Tl2CoFeF7 (Imma)

The starting structure is that of Na2Fe2F7 (Imm2), with the Fe on one of its sites replaced by Co, and Na replaced by Tl.

VASP relaxed the atoms and the lattice in PBE+U, with PBE PAW potentials (F, Fe_pv, Co, Tl_d), a 520 eV cutoff, Gaussian smearing of 0.05 eV, U = 5.3 eV on Fe d, U = 3.32 eV on Co d and 4×4×4 k-points along the computed cell's own vectors. r2SCAN was run once at that geometry, with no U, from the same starting spins. The spins are collinear and spin–orbit coupling is left out, so no moment has an orbital part. An atom's moment is the part within a sphere round it, so the atoms' moments needn't add up to the cell's. In a test, such moments on V to Ni lay typically 0.2 to 0.4 μB from measured ordered moments. In a test, a search of spin orders like the one below ended with antiparallel spins for three in four known antiferromagnets, and with parallel ones for seven in eight ferromagnets.

Computing times, on virtual CPUs of a shared Intel Xeon server
Method | k-points | Work | Runs | Total CPU time
PBE+U (VASP) | 4×4×4 | 1 cell of 22 atoms, relaxed | 12 | 25 h
r2SCAN (VASP) | 4×4×4 | 1 cell of 22 atoms, fixed geometry | 1 | 3.4 h
A total includes any relaxation, mostly from another method's geometry, and further runs for band edges, spin states, other properties or references, whose cells and meshes can differ.

The PBE+U formation energy is against the pure elements, each relaxed by the same method but with no U on Fe or Co. It includes the fitted corrections of Wang et al. (2021) that the Materials Project uses: −0.462 eV for each F, −2.256 eV for each Fe and −1.638 eV for each Co. In a test on known compounds, such values lay typically 0.05 eV per atom from measured enthalpies, and over 0.18 in one case of ten. It doesn't show whether the crystal is stable against other compounds.

Property | Method and value
Net spin moment of the 22-atom cell | PBE+U gives 4.00 μB, r2SCAN gives 4.00 μB
Formation energy | PBE+U gives −2.376 eV/atom
Volume | PBE+U gives 16.16 Å³ per atom

In PBE+U the state given has antiparallel spins that don't cancel, and a gap at the computed k-points. Its spins started with sizes of 5 μB on Fe and 4 μB on Co. The crystal was first relaxed from a start with parallel spins, and two other patterns of signs were then tried at that geometry. The lower lay 34 meV per atom of Co or Fe below the first state, so it was relaxed in its turn and is the one given. The first had parallel spins, with a net moment of 16.00 μB for this cell. An order that wasn't tried may lie lower. The relaxation kept the symmetry of the atoms and their starting spins. Any distortions of under 0.02 Å were then averaged out. The crystal started in the space group Imm2 and ended in Imma. That change may belong to this one state at 0 K, and need not be seen in a sample.

The crystal is orthorhombic (Imma). Its 22-atom cell in extended XYZ format, in Å:
22
Lattice="-3.8968 5.4098 4.2164 3.8968 -5.4098 4.2164 3.8968 5.4098 -4.2164" pbc="T T T"
F 3.897 1.798 2.859
F 3.897 -1.798 2.859
F 2.485 1.454 0.503
F 1.412 3.956 4.719
F -1.412 3.956 4.719
F 5.309 1.454 0.503
F 2.485 3.956 1.82
F 1.412 1.454 6.037
F 2.485 6.864 1.82
F 1.412 -1.454 6.037
F 0 0 8.207
F 3.897 3.611 -0.536
F 0 1.798 3.68
F 0 5.41 2.549
Fe 3.897 2.705 1.162
Fe 0 2.705 5.378
Co 1.948 5.41 3.27
Co -1.948 5.41 3.27
Tl 0 8.115 1.162
Tl 0 2.705 1.162
Tl 1.948 5.41 -0.947
Tl 1.948 0 3.27

Spin moments in μB, in the same order of atoms:
PBE+U: 0.08 0.08 0.05 0.05 0.05 0.05 0.05 0.05 0.05 0.05 −0.05 0.08 0.08 −0.05 4.41 4.41 −2.79 −2.79 0.01 0.01 0.01 0.01
r2SCAN: 0.10 0.10 0.07 0.07 0.07 0.07 0.07 0.07 0.07 0.07 −0.06 0.10 0.10 −0.06 4.26 4.26 −2.75 −2.75 0.01 0.01 0.01 0.01